Relaxed structures: AgSn2Bi3

In AgSn2Bi3, a fraction x of the Ag atoms was replaced by Au. Every composition used one cell of 12 atoms with 2 of these sites, and the atoms and the lattice relaxed.

AgSn2Bi3 (Cc), relaxed in r2SCAN:
{"group": "Cc", "cell": {"a": 8.12, "b": 14.301, "c": 8.188, "beta": 109.26}, "sites": [["Ag", "4a", 0.0093, 0.0865, 0.0113], ["Bi", "4a", 0.0959, 0.0758, 0.3661], ["Bi", "4a", 0.1005, 0.2472, 0.8648], ["Bi", "4a", 0.1375, 0.4178, 0.3669], ["Sn", "4a", 0.4753, 0.0791, 0.4834], ["Sn", "4a", 0.4873, 0.2484, 0.9803]]}

AgSn2Bi3 (Cc), relaxed in r2SCAN+rVV10:
{"group": "Cc", "cell": {"a": 8.038, "b": 14.221, "c": 8.146, "beta": 109.31}, "sites": [["Ag", "4a", 0.0132, 0.0902, 0.0169], ["Bi", "4a", 0.0935, 0.0733, 0.3695], ["Bi", "4a", 0.0975, 0.2486, 0.8613], ["Bi", "4a", 0.1406, 0.4172, 0.3658], ["Sn", "4a", 0.475, 0.0775, 0.4823], ["Sn", "4a", 0.486, 0.2485, 0.9769]]}

AgSn2Bi3 (Cc), relaxed in HSE06:
{"group": "Cc", "cell": {"a": 8.11, "b": 14.284, "c": 8.182, "beta": 109.21}, "sites": [["Ag", "4a", 0.0094, 0.0851, 0.0091], ["Bi", "4a", 0.0968, 0.0786, 0.3656], ["Bi", "4a", 0.102, 0.2478, 0.8654], ["Bi", "4a", 0.135, 0.4187, 0.3667], ["Sn", "4a", 0.4744, 0.0798, 0.4841], ["Sn", "4a", 0.4881, 0.2473, 0.9819]]}

AgSn2Bi3 (Cc), relaxed in HISS:
{"group": "Cc", "cell": {"a": 8.069, "b": 14.194, "c": 8.137, "beta": 109.14}, "sites": [["Ag", "4a", 0.0074, 0.0828, 0.0055], ["Bi", "4a", 0.0981, 0.0812, 0.3636], ["Bi", "4a", 0.104, 0.2475, 0.867], ["Bi", "4a", 0.1324, 0.4196, 0.3669], ["Sn", "4a", 0.4742, 0.0809, 0.4853], ["Sn", "4a", 0.4896, 0.2466, 0.9845]]}

AgAuSn4Bi6 (P1), relaxed in PBEsol:
12
Lattice="4.0411 -7.0885 -0.0214 4.0249 7.0791 0.0096 -2.6707 0.0198 7.6782" pbc="T T T"
Au 4.1 -5.84 0.123
Bi 4.167 -1.181 2.792
Bi -0.213 1.018 2.832
Bi 3.873 3.569 2.778
Sn 2.648 -3.543 3.676
Sn 2.561 1.108 3.719
Ag 2.698 5.79 3.917
Bi 2.51 -3.572 6.642
Bi -1.562 -0.973 6.62
Bi 2.887 1.212 6.669
Sn 1.204 -1.066 7.53
Sn 1.305 3.566 7.503

AgAuSn4Bi6 (P1), relaxed in r2SCAN+rVV10:
12
Lattice="4.0396 -7.104 -0.0327 4.0178 7.0915 0.015 -2.6734 0.0298 7.6793" pbc="T T T"
Au 4.125 -5.857 0.151
Bi 4.151 -1.17 2.774
Bi 3.867 3.568 2.755
Bi -0.221 1.041 2.865
Sn 2.643 -3.53 3.664
Sn 2.557 1.118 3.718
Ag 2.697 5.784 3.925
Bi 2.493 -3.571 6.631
Bi -1.575 -0.969 6.624
Bi 2.887 1.218 6.67
Sn 1.191 -1.059 7.512
Sn 1.297 3.572 7.484

AgAuSn4Bi6 (P1), relaxed in HSE06:
12
Lattice="4.071 -7.1348 -0.026 4.0564 7.1264 0.0091 -2.6958 0.0217 7.7034" pbc="T T T"
Au 4.146 -5.943 0.097
Bi 4.145 -1.158 2.798
Bi -0.193 1.106 2.835
Bi 3.922 3.594 2.796
Sn 2.669 -3.535 3.705
Sn 2.568 1.15 3.733
Ag 2.718 5.878 3.885
Bi -1.556 -1.04 6.632
Bi 2.537 -3.611 6.681
Bi 2.87 1.199 6.697
Sn 1.201 -1.103 7.55
Sn 1.315 3.571 7.541

AgAuSn4Bi6 (P1), relaxed in HISS:
12
Lattice="4.0444 -7.0831 -0.0254 4.0409 7.0811 0.0062 -2.6842 0.0177 7.6643" pbc="T T T"
Au 4.111 -5.918 0.07
Bi 4.106 -1.142 2.789
Bi -0.18 1.123 2.803
Bi 3.912 3.575 2.791
Sn 2.654 -3.505 3.698
Sn 2.551 1.155 3.719
Ag 2.706 5.868 3.841
Bi -1.539 -1.062 6.59
Bi 2.532 -3.59 6.653
Bi 2.834 1.179 6.663
Sn 1.189 -1.109 7.523
Sn 1.315 3.54 7.519

AuSn2Bi3 (Cc), relaxed in PBEsol:
{"group": "Cc", "cell": {"a": 8.074, "b": 14.166, "c": 8.123, "beta": 109.14}, "sites": [["Au", "4a", 0.0075, 0.0894, 0.013], ["Bi", "4a", 0.0936, 0.0701, 0.3639], ["Bi", "4a", 0.0995, 0.2469, 0.8657], ["Bi", "4a", 0.1419, 0.4159, 0.3671], ["Sn", "4a", 0.4766, 0.0772, 0.4835], ["Sn", "4a", 0.4866, 0.2507, 0.9796]]}

AuSn2Bi3 (Cc), relaxed in r2SCAN+rVV10:
{"group": "Cc", "cell": {"a": 8.059, "b": 14.18, "c": 8.119, "beta": 109.17}, "sites": [["Au", "4a", 0.0118, 0.0932, 0.02], ["Bi", "4a", 0.093, 0.0684, 0.3688], ["Bi", "4a", 0.0971, 0.2482, 0.8614], ["Bi", "4a", 0.143, 0.4156, 0.3657], ["Sn", "4a", 0.4759, 0.0764, 0.4817], ["Sn", "4a", 0.4849, 0.2507, 0.9751]]}

AuSn2Bi3 (Cc), relaxed in HSE06:
{"group": "Cc", "cell": {"a": 8.121, "b": 14.229, "c": 8.156, "beta": 109.39}, "sites": [["Au", "4a", 0.0083, 0.0874, 0.0113], ["Bi", "4a", 0.0953, 0.073, 0.3639], ["Bi", "4a", 0.1009, 0.2466, 0.8661], ["Bi", "4a", 0.1383, 0.4169, 0.3679], ["Sn", "4a", 0.4758, 0.0788, 0.4835], ["Sn", "4a", 0.487, 0.2498, 0.9802]]}

AuSn2Bi3 (Cc), relaxed in HISS:
{"group": "Cc", "cell": {"a": 8.082, "b": 14.133, "c": 8.11, "beta": 109.49}, "sites": [["Au", "4a", 0.0061, 0.0856, 0.0075], ["Bi", "4a", 0.0963, 0.0745, 0.362], ["Bi", "4a", 0.1029, 0.2462, 0.8679], ["Bi", "4a", 0.1361, 0.4173, 0.3686], ["Sn", "4a", 0.4758, 0.0797, 0.4843], ["Sn", "4a", 0.4885, 0.2499, 0.9825]]}
